Relaxed structures: V5Cr3

A uniaxial stress strained V5Cr3 along [110]. Positive strain is tensile. The atoms and the rest of the lattice relaxed, so that the only stress is the imposed one.

V5Cr3 (P4/mmm), relaxed in PBEsol (VASP):
{"group": "P4/mmm", "cell": {"a": 2.892, "c": 11.629}, "sites": [["Cr", "1b", 0, 0, 0.5], ["Cr", "2h", 0.5, 0.5, 0.1248], ["V", "1a", 0, 0, 0], ["V", "2g", 0, 0, 0.2441], ["V", "2h", 0.5, 0.5, 0.3786]]}

V5Cr3 (P4/mmm), relaxed in mBEEF (VASP):
{"group": "P4/mmm", "cell": {"a": 2.881, "c": 11.756}, "sites": [["Cr", "1b", 0, 0, 0.5], ["Cr", "2h", 0.5, 0.5, 0.1253], ["V", "1a", 0, 0, 0], ["V", "2g", 0, 0, 0.2441], ["V", "2h", 0.5, 0.5, 0.3799]]}

V5Cr3 (P4/mmm), -1% uniaxial strain along [110], relaxed in r2SCAN (VASP):
{"group": "Cmmm", "cell": {"a": 4.076, "b": 4.164, "c": 11.724}, "sites": [["Cr", "2d", 0, 0, 0.5], ["Cr", "4l", 0, 0.5, 0.1249], ["V", "2a", 0, 0, 0], ["V", "4k", 0, 0, 0.2428], ["V", "4l", 0, 0.5, 0.3795]]}

V5Cr3 (P4/mmm), -1% uniaxial strain along [110], relaxed in PBEsol (VASP):
{"group": "Cmmm", "cell": {"a": 4.05, "b": 4.124, "c": 11.641}, "sites": [["Cr", "2d", 0, 0, 0.5], ["Cr", "4l", 0, 0.5, 0.1248], ["V", "2a", 0, 0, 0], ["V", "4k", 0, 0, 0.2441], ["V", "4l", 0, 0.5, 0.3787]]}

V5Cr3 (P4/mmm), +1% uniaxial strain along [110], relaxed in r2SCAN (VASP):
{"group": "Cmmm", "cell": {"a": 4.074, "b": 4.158, "c": 11.733}, "sites": [["Cr", "2d", 0, 0, 0.5], ["Cr", "4l", 0, 0.5, 0.1248], ["V", "2a", 0, 0, 0], ["V", "4k", 0, 0, 0.2428], ["V", "4l", 0, 0.5, 0.3795]]}

V5Cr3 (P4/mmm), +1% uniaxial strain along [110], relaxed in PBEsol (VASP):
{"group": "Cmmm", "cell": {"a": 4.058, "b": 4.131, "c": 11.621}, "sites": [["Cr", "2d", 0, 0, 0.5], ["Cr", "4l", 0, 0.5, 0.1249], ["V", "2a", 0, 0, 0], ["V", "4k", 0, 0, 0.2441], ["V", "4l", 0, 0.5, 0.3787]]}

V5Cr3 (P4/mmm), +2% uniaxial strain along [110], relaxed in r2SCAN (VASP):
{"group": "Cmmm", "cell": {"a": 4.037, "b": 4.2, "c": 11.735}, "sites": [["Cr", "2d", 0, 0, 0.5], ["Cr", "4l", 0, 0.5, 0.1248], ["V", "2a", 0, 0, 0], ["V", "4k", 0, 0, 0.2427], ["V", "4l", 0, 0.5, 0.3795]]}

V5Cr3 (P4/mmm), +2% uniaxial strain along [110], relaxed in PBEsol (VASP):
{"group": "Cmmm", "cell": {"a": 4.025, "b": 4.172, "c": 11.616}, "sites": [["Cr", "2d", 0, 0, 0.5], ["Cr", "4l", 0, 0.5, 0.1249], ["V", "2a", 0, 0, 0], ["V", "4k", 0, 0, 0.244], ["V", "4l", 0, 0.5, 0.3787]]}

V5Cr3 (P4/mmm), +2% uniaxial strain along [110], relaxed in mBEEF (VASP):
{"group": "Cmmm", "cell": {"a": 4.009, "b": 4.156, "c": 11.743}, "sites": [["Cr", "2d", 0, 0, 0.5], ["Cr", "4l", 0, 0.5, 0.1254], ["V", "2a", 0, 0, 0], ["V", "4k", 0, 0, 0.2443], ["V", "4l", 0, 0.5, 0.3799]]}

V5Cr3 (P4/mmm), +2% uniaxial strain along [110], other dimensions held, relaxed in r2SCAN (VASP):
{"group": "Cmmm", "cell": {"a": 4.117, "b": 4.2, "c": 11.73}, "sites": [["Cr", "2d", 0, 0, 0.5], ["Cr", "4l", 0, 0.5, 0.125], ["V", "2a", 0, 0, 0], ["V", "4k", 0, 0, 0.2426], ["V", "4l", 0, 0.5, 0.3797]]}

V5Cr3 (P4/mmm), +2% uniaxial strain along [110], other dimensions held, relaxed in PBEsol (VASP):
{"group": "Cmmm", "cell": {"a": 4.09, "b": 4.172, "c": 11.629}, "sites": [["Cr", "2d", 0, 0, 0.5], ["Cr", "4l", 0, 0.5, 0.125], ["V", "2a", 0, 0, 0], ["V", "4k", 0, 0, 0.2439], ["V", "4l", 0, 0.5, 0.3788]]}
